Relaxed structures: CaNi4O8

In CaNi4O8, every Ni atom was replaced by Pd or Pt. Each began in the structure of CaNi4O8, and the atoms and the lattice relaxed within its symmetry.

CaNi4O8 (R-3m), spin-polarized, relaxed in r2SCAN (VASP):
{"group": "R-3m", "cell": {"a": 5.665, "c": 16.725}, "sites": [["Ca", "3a", 0, 0, 0], ["Ni", "3b", 0, 0, 0.5], ["Ni", "9d", 0, 0.5, 0.5], ["O", "6c", 0, 0, 0.2237], ["O", "18h", 0.0188, 0.5094, 0.7742]]}

CaPd4O8 (R-3m), relaxed in PBEsol (VASP):
{"group": "R-3m", "cell": {"a": 6.174, "c": 16.435}, "sites": [["Ca", "3a", 0, 0, 0], ["O", "6c", 0, 0, 0.2267], ["O", "18h", 0.0201, 0.51, 0.7708], ["Pd", "3b", 0, 0, 0.5], ["Pd", "9d", 0, 0.5, 0.5]]}

CaPt4O8 (R-3m), unstable to distortion according to a learned potential, relaxed in PBEsol (VASP):
{"group": "R-3m", "cell": {"a": 6.363, "c": 15.965}, "sites": [["Ca", "3a", 0, 0, 0], ["O", "6c", 0, 0, 0.2256], ["O", "18h", 0.0191, 0.5095, 0.772], ["Pt", "3b", 0, 0, 0.5], ["Pt", "9d", 0, 0.5, 0.5]]}

CaPd4O8 (R-3m), held on the lattice of CaNi4O8, relaxed in r2SCAN (VASP):
{"group": "R-3m", "cell": {"a": 5.665, "c": 16.725}, "sites": [["Ca", "3a", 0, 0, 0], ["O", "6c", 0, 0, 0.2347], ["O", "18h", 0.0019, 0.5009, 0.2383], ["Pd", "3b", 0, 0, 0.5], ["Pd", "9d", 0, 0.5, 0.5]]}

CaPd4O8 (R-3m), held on the lattice of CaNi4O8, relaxed in PBEsol (VASP):
{"group": "R-3m", "cell": {"a": 5.655, "c": 16.496}, "sites": [["Ca", "3a", 0, 0, 0], ["O", "6c", 0, 0, 0.2354], ["O", "18h", 0.0032, 0.5016, 0.2388], ["Pd", "3b", 0, 0, 0.5], ["Pd", "9d", 0, 0.5, 0.5]]}
